Relaxed structures from a DFT study of Ti on Mg's site in MgO (Fm-3m)

They can include metastable forms and reference structures, such as a clean host or a free molecule. Learned potentials proposed many of the starting structures, and made any amorphous part.

A periodic cell (Mg38O39Ti, charge +2), relaxed in r2SCAN:
78
Lattice="-6.306 4.204 6.306 -6.306 -6.306 4.204 6.306 4.204 6.306" pbc="T T T"
O 0.001 -0.004 1.982
O -2.091 -2.094 2.087
Mg -2.138 -0.002 2.133
Mg -4.166 -4.17 4.199
O -4.214 -2.107 4.2
Mg -2.101 -2.103 4.199
Mg -4.202 -0.001 4.201
O -2.09 -0.003 4.196
Mg 0.001 -0.001 4.238
O -4.212 2.111 4.209
Mg -2.1 2.099 4.202
O 0.001 2.083 4.198
Mg 2.101 2.099 4.201
Mg -6.305 -4.174 6.34
O -4.212 -4.217 6.291
O -6.305 -2.118 6.29
Mg -4.202 -2.104 6.3
O -2.09 -2.103 6.306
Mg -6.305 -0.037 6.303
O -4.214 0.002 6.301
Mg -2.102 -0.003 6.303
O 0.001 -0.013 6.317
Mg -4.167 2.065 6.301
O -2.106 2.11 6.305
Mg 0.001 2.103 6.303
O 2.107 2.11 6.304
O -6.305 2.212 6.299
O 0.001 4.202 6.301
Mg 2.064 4.202 6.302
O 4.32 4.202 6.301
O -8.412 -2.107 8.413
Mg -6.305 -2.105 8.406
O -4.199 -2.107 8.414
Mg -2.138 -2.104 8.368
Mg -8.406 -0.004 8.403
O -6.305 0 8.387
Mg -4.204 -0.004 8.404
O -2.091 -0.012 8.415
Mg 0.001 0.036 8.372
Mg -6.305 2.062 8.435
O -4.213 2.11 8.393
Mg -2.1 2.102 8.405
O 0.001 2.098 8.421
Mg 2.102 2.103 8.404
Mg -4.166 4.202 8.439
O -2.106 4.205 8.393
Mg 0.001 4.204 8.4
O 2.108 4.206 8.393
O -10.623 -2.104 10.505
Mg -8.369 -2.104 10.505
O 0.002 -0.117 10.507
O -8.412 -0.012 10.502
Mg -6.305 -0.005 10.504
O -4.198 -0.012 10.503
Mg -2.138 0.034 10.506
O -6.304 2.111 10.491
Mg -4.202 2.101 10.506
O -2.09 2.095 10.507
Mg 0.001 2.14 10.505
O -4.215 4.201 10.501
Mg -2.102 4.202 10.506
O 0.001 4.218 10.516
O -2.092 6.315 10.515
Mg 0.001 6.273 10.468
Mg -8.406 -0.002 12.605
O -6.305 0.015 12.61
Mg -4.204 -0.001 12.606
O -2.091 -0.013 12.597
Mg -6.305 2.099 12.572
O -4.214 2.101 12.612
Mg -2.101 2.1 12.606
Mg -4.202 4.201 12.608
O -2.09 4.207 12.607
Mg -2.138 6.269 12.607
Ti 0.001 8.405 12.607
Mg -4.166 2.101 14.674
O -4.212 4.193 14.72
O -6.305 2.101 14.822

A periodic cell (Mg38O39Ti, atomic moments summing to 1.7 μB), relaxed in r2SCAN:
78
Lattice="-6.306 4.204 6.306 -6.306 -6.306 4.204 6.306 4.204 6.306" pbc="T T T"
O -2.1 -2.103 2.095
Mg -2.109 -0.002 2.104
O 0.004 -0.005 2.167
Mg -4.196 -4.2 4.199
O -4.201 -2.098 4.198
Mg -2.104 -2.102 4.198
Mg -4.203 0 4.2
O -2.104 0 4.205
Mg 0.001 0 4.22
O -4.204 2.103 4.2
Mg -2.099 2.1 4.2
O 0 2.104 4.206
Mg 2.1 2.1 4.202
Mg -6.305 -4.2 6.309
O -4.204 -4.208 6.3
O -6.305 -2.103 6.303
Mg -4.204 -2.106 6.298
O -2.104 -2.106 6.296
Mg -6.303 -0.02 6.304
O -4.197 -0.008 6.302
Mg -2.099 -0.005 6.304
O 0.003 0 6.303
O -6.302 2.028 6.303
Mg -4.194 2.09 6.298
O -2.096 2.095 6.302
Mg 0 2.1 6.303
O 2.097 2.096 6.304
O -4.131 4.198 6.304
Mg -2.081 4.202 6.302
O -8.401 -2.105 8.4
Mg -6.303 -2.105 8.403
O -4.207 -2.106 8.398
Mg -2.112 -2.107 8.393
Mg -8.408 -0.004 8.403
O -6.307 -0.008 8.407
Mg -4.206 -0.004 8.404
O -2.102 -0.003 8.406
Mg 0.004 0.009 8.397
Mg -6.308 2.09 8.41
O -4.202 2.101 8.401
Mg -2.098 2.102 8.403
O 0.003 2.106 8.4
Mg 2.104 2.102 8.404
Mg -4.191 4.206 8.414
O -2.096 4.204 8.409
Mg 0 4.204 8.405
O 2.097 4.204 8.407
O -6.305 -2.104 10.506
Mg -4.224 -2.104 10.505
O -2.174 -2.1 10.502
O -8.4 0.002 10.503
Mg -6.303 -0.002 10.504
O -4.207 0.003 10.505
Mg -2.11 0.008 10.51
O -0.001 0.071 10.504
O -6.307 2.098 10.504
Mg -4.206 2.103 10.504
O -2.108 2.106 10.505
Mg -0.001 2.119 10.504
O -4.199 4.204 10.511
Mg -2.1 4.204 10.509
O 0.001 4.202 10.504
O -2.1 6.306 10.507
Mg 0.001 6.298 10.499
Mg -8.404 -0.002 12.604
O -6.305 -0.005 12.602
Mg -4.205 -0.002 12.607
O -2.1 -0.005 12.607
Mg -6.305 2.098 12.587
O -4.2 2.098 12.603
Mg -2.101 2.098 12.607
Mg -4.201 4.2 12.609
O -2.103 4.196 12.609
Mg -2.107 6.298 12.608
O -6.307 2.103 14.64
Mg -4.194 2.101 14.703
O -4.204 4.201 14.712
Ti -6.306 2.101 16.812

A periodic cell (Mg38O39Ti, charge -1, atomic moments summing to 2.4 μB), relaxed in r2SCAN:
78
Lattice="-6.306 4.204 6.306 -6.306 -6.306 4.204 6.306 4.204 6.306" pbc="T T T"
O -2.106 -2.104 2.098
Mg -2.086 -0.001 2.082
O 0.01 -0.008 2.237
Mg -4.218 -4.222 4.198
O -4.195 -2.092 4.195
Mg -2.104 -2.099 4.194
Mg -4.202 0.004 4.204
O -2.111 0.003 4.211
Mg 0.001 0.005 4.221
O -4.202 2.101 4.197
Mg -2.099 2.101 4.2
O 0.001 2.115 4.21
Mg 2.102 2.101 4.202
Mg -6.305 -4.22 6.283
O -4.201 -4.205 6.302
O -6.305 -2.093 6.304
Mg -4.201 -2.109 6.295
O -2.112 -2.108 6.288
Mg -6.304 -0.022 6.309
O -4.193 -0.014 6.303
Mg -2.104 -0.006 6.306
O 0.001 0.005 6.29
O -6.297 1.962 6.317
Mg -4.214 2.112 6.304
O -2.088 2.087 6.301
Mg 0 2.094 6.304
O 2.09 2.09 6.303
O -4.061 4.194 6.31
Mg -2.075 4.201 6.301
O -8.394 -2.105 8.392
Mg -6.304 -2.107 8.395
O -4.216 -2.105 8.39
Mg -2.09 -2.103 8.415
Mg -8.405 -0.003 8.404
O -6.304 -0.014 8.42
Mg -4.202 -0.002 8.403
O -2.106 0.002 8.4
Mg 0 -0.016 8.412
Mg -6.303 2.114 8.395
O -4.198 2.096 8.406
Mg -2.101 2.101 8.404
O 0 2.112 8.387
Mg 2.101 2.102 8.403
Mg -4.213 4.201 8.393
O -2.088 4.203 8.417
Mg 0 4.205 8.412
O 2.09 4.203 8.415
O -6.305 -2.104 10.506
Mg -4.229 -2.103 10.506
O -2.243 -2.096 10.497
O -8.395 0.009 10.504
Mg -6.304 0.005 10.503
O -4.216 0.011 10.505
Mg -2.09 -0.014 10.503
O -0.008 0.136 10.491
O -6.305 2.093 10.518
Mg -4.199 2.105 10.5
O -2.111 2.112 10.504
Mg 0 2.12 10.498
O -4.192 4.206 10.519
Mg -2.103 4.207 10.512
O 0.001 4.192 10.503
O -2.103 6.303 10.505
Mg 0.001 6.319 10.525
Mg -8.405 -0.003 12.606
O -6.305 -0.016 12.598
Mg -4.204 -0.003 12.607
O -2.102 -0.003 12.61
Mg -6.305 2.093 12.586
O -4.193 2.096 12.596
Mg -2.102 2.094 12.604
Mg -4.199 4.197 12.613
O -2.109 4.19 12.612
Mg -2.086 6.32 12.61
O -6.314 2.107 14.57
Mg -4.218 2.099 14.725
O -4.198 4.202 14.709
Ti -6.305 2.1 16.812

A periodic cell (Mg38O39Ti, charge +1, atomic moments summing to 0.9 μB), relaxed in r2SCAN:
78
Lattice="-6.306 4.204 6.306 -6.306 -6.306 4.204 6.306 4.204 6.306" pbc="T T T"
O 0.004 -0.003 2.014
O -2.096 -2.098 2.093
Mg -2.137 -0.002 2.113
Mg -4.184 -4.19 4.2
O -4.204 -2.103 4.2
Mg -2.103 -2.103 4.199
Mg -4.202 -0.004 4.202
O -2.089 -0.002 4.192
Mg 0.001 -0.001 4.22
O -4.208 2.106 4.203
Mg -2.1 2.099 4.2
O 0.001 2.087 4.192
Mg 2.102 2.099 4.201
Mg -6.305 -4.172 6.318
O -4.208 -4.211 6.299
O -6.305 -2.107 6.297
Mg -4.202 -2.102 6.298
O -2.089 -2.103 6.309
Mg -6.304 -0.02 6.304
O -4.202 -0.003 6.301
Mg -2.101 -0.002 6.302
O 0.002 -0.013 6.313
O -6.306 2.106 6.303
Mg -4.185 2.084 6.301
O -2.098 2.1 6.301
Mg 0.001 2.101 6.3
O 2.099 2.1 6.302
O -4.209 4.202 6.304
Mg -2.082 4.202 6.302
O -8.402 -2.107 8.406
Mg -6.304 -2.102 8.404
O -4.205 -2.106 8.405
Mg -2.137 -2.104 8.387
Mg -8.406 -0.003 8.403
O -6.305 -0.004 8.399
Mg -4.203 -0.002 8.404
O -2.096 -0.007 8.409
Mg 0.001 0.033 8.388
Mg -6.305 2.065 8.419
O -4.208 2.106 8.399
Mg -2.101 2.101 8.403
O 0.001 2.102 8.408
Mg 2.103 2.102 8.404
Mg -4.166 4.202 8.421
O -2.098 4.205 8.402
Mg 0 4.2 8.403
O 2.099 4.205 8.401
O -6.305 -2.104 10.506
Mg -4.222 -2.104 10.505
O -2.095 -2.104 10.503
O -8.403 -0.002 10.505
Mg -6.304 -0.003 10.507
O -4.206 -0.002 10.506
Mg -2.119 0.014 10.506
O 0.002 -0.008 10.504
O -6.306 2.111 10.494
Mg -4.203 2.1 10.505
O -2.102 2.101 10.506
Mg 0 2.119 10.503
O -4.215 4.201 10.498
Mg -2.102 4.2 10.509
O 0.001 4.205 10.511
O -2.096 6.31 10.508
Mg 0.001 6.271 10.489
Mg -8.406 0 12.606
O -6.305 0.011 12.615
Mg -4.204 0 12.607
O -2.096 -0.007 12.604
Mg -6.305 2.099 12.588
O -4.215 2.101 12.615
Mg -2.103 2.102 12.605
Mg -4.201 4.202 12.608
O -2.1 4.201 12.607
Mg -2.119 6.288 12.607
Mg -4.167 2.1 14.694
O -4.208 4.197 14.715
O -6.308 2.102 14.794
Ti -6.305 2.1 16.812

A periodic cell (Mg79O80Ti, charge +2), relaxed in r2SCAN:
160
Lattice="-4.204 8.408 8.408 -8.408 8.408 -4.204 -4.204 -8.408 8.408" pbc="T T T"
O -8.407 8.408 -2.214
O -4.204 4.204 -2.102
Mg -8.408 6.264 -2.06
O -6.32 6.319 -2.117
Ti 0 0 0
O -4.197 2.088 0.001
Mg -2.144 2.144 0
Mg -8.408 4.197 0.007
O -6.309 4.205 -0.003
Mg -4.211 4.211 0
Mg -10.512 6.302 0.008
O -8.407 6.32 -0.007
Mg -6.301 6.301 0.007
O -10.492 8.408 -0.007
Mg -10.512 10.514 0.008
Mg -8.408 8.408 0.054
Mg -6.306 0 2.102
O -4.192 0 2.087
Mg -2.141 0 2.144
O -10.525 2.089 2.116
Mg -8.401 2.107 2.097
O -6.306 2.1 2.102
Mg -4.211 2.107 2.107
O -2.087 2.089 2.088
Mg -10.505 4.213 2.099
O -8.411 4.203 2.105
Mg -6.306 4.204 2.102
O -4.201 4.203 2.099
O -10.508 6.306 2.103
Mg -8.408 6.305 2.11
O -6.306 6.308 2.102
Mg -10.51 8.408 2.113
O -8.404 8.408 2.113
Mg -6.306 8.408 2.102
O -10.508 10.51 2.103
Mg -8.408 10.512 2.11
Mg -10.505 12.603 2.099
O -2.102 -4.204 4.204
Mg -6.298 -2.103 4.204
O -4.196 -2.101 4.202
O -10.622 0 4.203
Mg -8.354 0 4.204
O -6.295 0 4.2
Mg -4.206 0 4.212
Mg -10.469 2.144 4.204
O -8.415 2.088 4.203
Mg -6.298 2.104 4.204
O -4.196 2.101 4.202
O -10.524 4.196 4.206
Mg -8.401 4.211 4.204
O -6.303 4.205 4.207
Mg -4.204 4.197 4.197
O -2.102 4.204 4.204
Mg -10.509 6.314 4.206
O -8.406 6.307 4.212
Mg -6.311 6.301 4.197
O -4.205 6.32 4.211
O -10.507 8.408 4.211
Mg -8.416 8.408 4.202
O -6.291 8.408 4.215
Mg -10.509 10.502 4.206
O -8.406 10.509 4.212
O -10.524 12.62 4.206
Mg -6.309 -4.195 6.301
O -4.202 -4.212 6.32
Mg -8.4 -2.106 6.308
O -6.305 -2.102 6.304
Mg -4.202 -2.094 6.305
Mg -10.467 0 6.345
O -8.415 0 6.288
Mg -6.295 0 6.306
O -4.197 0 6.303
Mg -12.612 2.144 6.348
O -10.524 2.089 6.291
Mg -8.4 2.106 6.308
O -6.305 2.102 6.304
Mg -4.202 2.094 6.305
O -12.614 4.197 6.292
Mg -10.508 4.213 6.311
O -8.408 4.204 6.306
Mg -6.309 4.195 6.301
O -4.202 4.212 6.32
Mg -12.614 6.314 6.306
O -10.511 6.306 6.308
Mg -8.416 6.302 6.304
O -6.292 6.319 6.321
Mg -4.204 6.264 6.265
O -12.619 8.408 6.309
Mg -10.521 8.408 6.306
O -8.401 8.408 6.324
Mg -6.348 8.408 6.267
Mg -12.614 10.502 6.307
O -10.511 10.51 6.308
Mg -8.416 10.514 6.304
O -12.613 12.62 6.292
Mg -10.507 12.603 6.311
O -4.204 -6.417 8.408
O -6.292 -4.212 8.407
Mg -4.204 -4.148 8.408
O -8.41 -2.101 8.4
Mg -6.306 -2.094 8.406
O -4.204 -2.094 8.408
O -10.525 0 8.397
Mg -8.4 0 8.41
O -6.309 0 8.401
Mg -4.204 0 8.408
O -12.611 2.088 8.401
Mg -10.505 2.107 8.415
O -8.41 2.101 8.4
Mg -6.306 2.094 8.406
O -4.204 2.094 8.408
Mg -4.204 4.148 8.408
Mg -12.612 4.211 8.415
O -10.513 4.203 8.405
Mg -8.415 4.197 8.408
O -6.292 4.212 8.407
O -12.62 6.307 8.41
Mg -10.518 6.305 8.408
O -8.401 6.32 8.409
Mg -6.347 6.264 8.408
O -4.204 6.417 8.408
Mg -12.61 8.408 8.4
O -10.521 8.408 8.412
Mg -8.462 8.408 8.408
O -6.194 8.408 8.409
O -12.62 10.509 8.41
Mg -10.518 10.512 8.408
Mg -6.311 -4.195 10.513
Mg -8.408 -2.103 10.502
O -6.308 -2.102 10.509
O -8.412 0 10.499
Mg -6.306 0 10.499
O -10.51 2.1 10.51
Mg -8.408 2.104 10.502
O -6.308 2.102 10.509
O -12.615 4.205 10.513
Mg -10.51 4.204 10.51
O -8.405 4.205 10.507
Mg -6.31 4.195 10.513
O -14.728 6.319 10.524
Mg -12.604 6.301 10.505
O -10.51 6.308 10.51
Mg -8.415 6.301 10.515
O -6.291 6.319 10.496
Mg -14.675 8.408 10.468
O -12.624 8.408 10.525
Mg -6.304 -2.106 12.604
Mg -8.408 0 12.558
O -6.324 0 12.619
Mg -10.515 2.107 12.604
O -8.409 2.088 12.619
Mg -6.304 2.106 12.604
Mg -12.604 4.197 12.612
O -10.507 4.203 12.615
Mg -8.408 4.211 12.605
Mg -14.672 6.264 12.612
O -12.619 6.32 12.611
O -10.496 2.089 14.729
Mg -8.408 2.144 14.672
O -8.409 0 14.825

A periodic cell (Mg79O80Ti, atomic moments summing to 1.7 μB), relaxed in r2SCAN:
160
Lattice="-4.204 8.408 8.408 -8.408 8.408 -4.204 -4.204 -8.408 8.408" pbc="T T T"
O -4.204 4.204 -2.102
Mg -8.413 6.292 -2.093
O -6.308 6.307 -2.103
O -8.405 8.404 -2.044
Ti 0 0 0
O -4.211 2.108 0
Mg -2.112 2.114 0.003
Mg -8.409 4.201 0.003
O -6.308 4.205 0
Mg -4.208 4.207 -0.001
O -8.409 6.301 0.005
Mg -6.307 6.306 0.001
Mg -8.408 8.408 0.015
Mg -6.306 0 2.102
O -4.209 0 2.106
Mg -2.111 0 2.109
O -10.511 2.102 2.103
Mg -8.407 2.102 2.104
O -6.307 2.103 2.102
Mg -4.207 2.102 2.101
O -2.101 2.101 2.101
Mg -10.51 4.207 2.103
O -8.408 4.203 2.103
Mg -6.306 4.204 2.102
O -4.204 4.203 2.101
O -10.51 6.308 2.103
Mg -8.408 6.304 2.103
O -6.306 6.306 2.102
Mg -10.512 8.408 2.103
O -8.409 8.408 2.104
Mg -6.306 8.408 2.102
O -10.51 10.509 2.103
Mg -8.408 10.512 2.103
Mg -10.511 12.609 2.102
O -2.102 -4.204 4.204
Mg -6.304 -2.104 4.204
O -4.204 -2.101 4.202
Mg -2.103 -2.102 4.206
O -10.446 -0.005 4.207
Mg -8.392 0 4.205
O -6.303 0 4.205
Mg -4.205 0 4.205
O -2.106 0 4.208
Mg -10.507 2.108 4.205
O -8.403 2.106 4.205
Mg -6.305 2.104 4.204
O -4.204 2.102 4.203
Mg -2.102 2.102 4.206
O -10.506 4.211 4.205
Mg -8.406 4.206 4.205
O -6.305 4.205 4.204
Mg -4.204 4.202 4.202
O -2.102 4.204 4.204
Mg -10.508 6.308 4.204
O -8.407 6.307 4.204
Mg -6.305 6.306 4.202
O -4.204 6.302 4.199
O -10.511 8.408 4.203
Mg -8.411 8.408 4.202
O -6.311 8.408 4.198
Mg -10.508 10.508 4.204
O -8.406 10.509 4.204
O -10.504 12.604 4.204
O -12.607 14.646 4.208
Mg -6.305 -4.201 6.306
O -4.203 -4.196 6.3
Mg -8.406 -2.102 6.306
O -6.305 -2.1 6.306
Mg -4.204 -2.1 6.304
Mg -10.497 0.004 6.317
O -8.402 0 6.31
Mg -6.305 0 6.308
O -4.205 0 6.306
Mg -12.612 2.11 6.31
O -10.512 2.102 6.305
Mg -8.406 2.103 6.305
O -6.305 2.101 6.306
Mg -4.204 2.1 6.304
O -12.613 4.211 6.311
Mg -10.511 4.206 6.305
O -8.408 4.204 6.306
Mg -6.305 4.202 6.307
O -4.204 4.198 6.301
Mg -12.613 6.308 6.308
O -10.511 6.307 6.306
Mg -8.41 6.306 6.307
O -6.305 6.306 6.307
Mg -4.204 6.298 6.302
O -12.611 8.408 6.305
Mg -10.511 8.408 6.303
O -8.414 8.408 6.301
Mg -6.319 8.404 6.295
Mg -12.613 10.508 6.308
O -10.512 10.508 6.306
Mg -8.41 10.51 6.306
O -12.613 12.604 6.312
Mg -10.511 12.609 6.306
O -4.209 -6.238 8.404
O -6.313 -4.196 8.408
Mg -4.205 -4.187 8.407
O -8.41 -2.101 8.408
Mg -6.308 -2.1 8.408
O -4.204 -2.098 8.408
O -10.506 0 8.413
Mg -8.406 0 8.409
O -6.305 0 8.409
Mg -4.204 0 8.408
O -12.613 2.106 8.412
Mg -10.512 2.103 8.41
O -8.41 2.101 8.408
Mg -6.308 2.1 8.408
O -4.204 2.099 8.408
Mg -12.613 4.206 8.41
O -10.511 4.203 8.408
Mg -8.41 4.203 8.407
O -6.311 4.198 8.407
Mg -4.204 4.188 8.408
O -12.613 6.307 8.409
Mg -10.512 6.304 8.408
O -8.413 6.302 8.407
Mg -6.31 6.301 8.407
O -14.711 8.408 8.404
Mg -12.611 8.408 8.407
O -10.513 8.408 8.407
Mg -8.424 8.409 8.407
O -6.37 8.413 8.405
O -12.612 10.509 8.41
Mg -10.512 10.512 8.408
Mg -6.306 -4.201 10.509
Mg -8.408 -2.104 10.509
O -6.306 -2.1 10.509
O -8.407 0 10.508
Mg -6.304 0 10.509
O -10.51 2.103 10.51
Mg -8.408 2.104 10.508
O -6.306 2.1 10.509
O -12.612 4.205 10.511
Mg -10.51 4.204 10.51
O -8.408 4.205 10.509
Mg -6.307 4.201 10.508
O -14.715 6.307 10.511
Mg -12.61 6.306 10.511
O -10.51 6.305 10.51
Mg -8.41 6.306 10.508
O -6.306 6.307 10.508
Mg -14.705 8.408 10.503
O -12.607 8.408 10.506
Mg -6.306 -2.102 12.611
Mg -8.408 0 12.597
Mg -10.509 2.102 12.611
O -8.407 2.107 12.606
Mg -6.306 2.102 12.61
Mg -12.609 4.201 12.613
O -10.509 4.203 12.612
Mg -8.408 4.207 12.609
Mg -14.704 6.294 12.609
O -12.606 6.3 12.612
O -8.411 0.004 14.656
O -10.509 2.101 14.715
Mg -8.404 2.116 14.704

A periodic cell (Mg79O80Ti, charge -1, atomic moments summing to 2.4 μB), relaxed in r2SCAN:
160
Lattice="-4.204 8.408 8.408 -8.408 8.408 -4.204 -4.204 -8.408 8.408" pbc="T T T"
O -4.204 4.204 -2.102
Mg -8.407 6.32 -2.116
O -6.301 6.3 -2.096
O -8.406 8.401 -1.959
Ti 0 0 0
O -4.22 2.115 -0.002
Mg -2.087 2.088 -0.002
Mg -8.41 4.204 0.001
O -6.307 4.206 0.002
Mg -4.205 4.203 -0.002
Mg -10.507 6.309 -0.002
O -8.41 6.292 0.017
Mg -6.311 6.309 -0.002
Mg -8.41 8.407 0.026
Mg -10.507 10.507 -0.002
Mg -6.306 0 2.102
O -4.219 0 2.112
Mg -2.085 0 2.083
O -10.506 2.105 2.099
Mg -8.411 2.098 2.108
O -6.306 2.103 2.103
Mg -4.201 2.099 2.097
O -2.105 2.105 2.106
Mg -10.514 4.202 2.106
O -8.407 4.201 2.104
Mg -6.306 4.204 2.103
O -4.205 4.202 2.102
O -10.511 6.308 2.104
Mg -8.408 6.3 2.105
O -6.306 6.304 2.102
Mg -10.515 8.408 2.102
O -8.412 8.408 2.105
Mg -6.306 8.408 2.102
O -10.511 10.508 2.104
Mg -8.408 10.515 2.104
Mg -10.514 12.614 2.105
O -2.102 -4.204 4.204
Mg -6.303 -2.107 4.203
O -4.205 -2.101 4.2
O -10.368 -0.006 4.209
Mg -8.383 -0.001 4.207
O -6.302 0 4.208
Mg -4.203 0 4.199
O -2.116 0 4.218
Mg -10.529 2.084 4.204
O -8.393 2.113 4.206
Mg -6.304 2.107 4.204
O -4.205 2.102 4.202
O -10.499 4.219 4.204
Mg -8.408 4.202 4.206
O -6.305 4.206 4.204
Mg -4.202 4.206 4.205
O -2.102 4.204 4.204
Mg -10.505 6.307 4.205
O -8.406 6.306 4.203
Mg -6.3 6.309 4.207
O -4.202 6.295 4.19
O -10.512 8.408 4.2
Mg -8.404 8.408 4.204
O -6.317 8.408 4.188
Mg -10.504 10.509 4.205
O -8.406 10.51 4.202
Mg -12.611 12.586 4.205
O -10.496 12.595 4.204
O -12.606 14.571 4.211
Mg -6.303 -4.206 6.309
O -4.204 -4.187 6.292
Mg -8.41 -2.1 6.304
O -6.304 -2.1 6.307
Mg -4.204 -2.1 6.3
Mg -10.527 -0.002 6.292
O -8.393 0 6.322
Mg -6.306 0 6.311
O -4.208 0 6.308
Mg -12.613 2.084 6.287
O -10.507 2.106 6.309
Mg -8.41 2.099 6.303
O -6.303 2.1 6.307
Mg -4.203 2.101 6.301
O -12.613 4.219 6.318
Mg -10.514 4.202 6.302
O -8.408 4.204 6.306
Mg -6.302 4.206 6.31
O -4.204 4.189 6.295
Mg -12.613 6.308 6.312
O -10.513 6.308 6.305
Mg -8.406 6.309 6.309
O -6.309 6.302 6.303
Mg -4.203 6.325 6.325
O -12.608 8.408 6.304
Mg -10.51 8.408 6.301
O -8.423 8.408 6.29
Mg -6.289 8.41 6.321
Mg -12.613 10.509 6.312
O -10.512 10.508 6.306
Mg -8.406 10.508 6.308
O -12.612 12.595 6.32
Mg -10.513 12.614 6.303
O -4.21 -6.163 8.402
O -6.32 -4.187 8.408
Mg -4.205 -4.178 8.407
O -8.411 -2.102 8.411
Mg -6.312 -2.1 8.408
O -4.204 -2.094 8.408
O -10.499 0 8.425
Mg -8.412 0 8.408
O -6.304 0 8.412
Mg -4.204 0 8.408
O -12.614 2.113 8.423
Mg -10.516 2.099 8.405
O -8.411 2.102 8.409
Mg -6.311 2.101 8.407
O -4.204 2.095 8.408
Mg -12.614 4.202 8.408
O -10.511 4.203 8.409
Mg -8.408 4.206 8.406
O -6.317 4.189 8.408
O -12.611 6.306 8.411
Mg -10.512 6.301 8.408
O -8.423 6.295 8.406
Mg -6.287 6.324 8.408
O -14.7 8.408 8.394
Mg -12.613 8.408 8.413
O -10.514 8.408 8.404
Mg -8.433 8.409 8.405
O -6.448 8.414 8.403
O -12.611 10.509 8.412
Mg -10.512 10.515 8.409
Mg -6.303 -4.206 10.507
Mg -8.408 -2.107 10.508
O -6.305 -2.1 10.508
O -8.404 0 10.507
Mg -6.301 0 10.51
O -10.51 2.104 10.51
Mg -8.408 2.108 10.507
O -6.305 2.1 10.508
O -12.611 4.206 10.51
Mg -10.51 4.205 10.509
O -8.409 4.207 10.508
Mg -6.302 4.206 10.507
O -14.711 6.303 10.506
Mg -12.615 6.309 10.516
O -10.51 6.305 10.51
Mg -8.405 6.31 10.504
O -6.31 6.303 10.513
Mg -14.731 8.408 10.53
O -12.597 8.408 10.5
Mg -6.309 -2.099 12.614
Mg -8.406 0.001 12.587
Mg -10.505 2.099 12.614
O -8.406 2.116 12.595
Mg -6.309 2.1 12.614
Mg -12.611 4.205 12.614
O -10.509 4.202 12.61
Mg -8.406 4.204 12.611
Mg -14.729 6.32 12.614
O -12.596 6.293 12.614
O -8.41 0.007 14.572
O -10.516 2.108 14.709
Mg -8.409 2.088 14.728
